Ba3Sr3Pb2S2 (P-4m2)

This crystal was built from Ba3Sr3Pb2O2 (P-4m2; itself made from Ba3PbO by substitution) by replacing O by S.

We optimised the atoms and lattice with plane-wave PBE in GPAW, keeping the symmetry. For comparison we relaxed it with the machine-learned potential PET-OMat-S and PBEsol (VASP).

Computing times, on virtual CPUs of a shared server
Method | k-points | One run
PBE (GPAW) | 4×4×2 | 2.3 min on 4 CPUs
PBEsol (VASP) | 4×4×2 | not given
LAK (VASP) | 4×4×2 | not given
PET-OMat-S | n/a | under 1 s on 1 CPU
One run is the wall time to compute the 10-atom cell from scratch, at fixed geometry with those k-points, plus any analysis of its bands, orbitals and charges, which differs between methods.

The formation energy's elemental references include the S8 molecule.

Formation energy (eV/atom): PBE gives −1.030, PET-OMat-S gives −1.015, PBEsol gives −1.024
Volume per atom (Å³): PBE gives 40.88, PET-OMat-S gives 41.04, PBEsol gives 39.17

It has no band gap in PBE.

At 0 K, PET-OMat-S finds a vibration that is very soft or unstable.

{"space_group": "P-4m2 (No. 115)", "abc_angstrom": [5.899, 5.899, 11.748], "angles": [90, 90, 90], "sites": [["S", "2f", 0.5, 0.5, 0.2582], ["Sr", "2g", 0.5, 0, 0.2599], ["Sr", "1c", 0.5, 0.5, 0.5], ["Ba", "2g", 0, 0.5, 0.2523], ["Ba", "1b", 0.5, 0.5, 0], ["Pb", "1a", 0, 0, 0], ["Pb", "1d", 0, 0, 0.5]]}